Computed properties of Li2AuCuTe2 (P-6m2)

Li2AuCuTe2 was derived from K2AuCuTe2 (P-6m2) by replacing K by Li.

How was it computed?
We optimised the atoms and lattice with plane-wave r2SCAN in VASP, keeping the symmetry. For comparison we relaxed it with PBEsol (VASP) and the machine-learned potential MACE-MPA-0.

Computing times, on virtual CPUs of a shared Intel Xeon server
Method | k-points | One run
r2SCAN (VASP) | 11×11×4 | not given
r2SCAN (GPAW) | 11×11×4 | 2.4 min on 2 CPUs
PBEsol (VASP) | 11×11×4 | not given
mTASK (VASP) | 11×11×4 | not given
HSE06 (VASP) | 10×10×4 | not given
MACE-MPA-0 | n/a | under 1 s on 1 CPU
One run is the wall time to compute the 6-atom cell from scratch, at fixed geometry with those k-points, plus any analysis of its bands, orbitals and charges, which differs between methods. HSE06 (VASP) takes its exact exchange from every second k-point along each axis.

The cell's proportions changed by 32% as it relaxed. A machine-learned potential finds that this structure, once disturbed, distorts and gains at least 89 meV per atom. The density of states is a broadened average over interpolated bands, and can be 20% or more from the value at the Fermi level itself.

Where are the atoms?
The crystal is hexagonal (P-6m2). Its primitive cell in POSCAR format:
Li2AuCuTe2
1.0
4.5111 0 0
-2.2556 3.9067 0
0 0 7.6208
Li Cu Te Au
2 1 2 1
Direct
0 0 0.2484
0 0 0.7516
0.3333 0.6667 0
0.3333 0.6667 0.5
0.6667 0.3333 0
0.6667 0.3333 0.5

What is known of its stability?
At 0 K, PBEsol finds it unstable, with imaginary vibration at the zone centre (down to 81i cm⁻¹).

What does the calculation predict?
Formation energy (eV/atom): r2SCAN gives −0.508, PBEsol gives −0.414, MACE-MPA-0 gives −0.429
Volume per atom (Å³): r2SCAN gives 22.38, PBEsol gives 21.36, MACE-MPA-0 gives 22.24
Bulk modulus (GPa): PBEsol gives 43
Density of states at E_F (states/eV per atom): r2SCAN gives 0.02, PBEsol gives 0.03
Shear modulus (GPa): PBEsol gives 8
Highest phonon at Γ (cm⁻¹): PBEsol gives 276, MACE-MPA-0 gives 230

It has no band gap in r2SCAN, and the states at the Fermi level are mainly Te p and Au d. It has none in HSE06 either.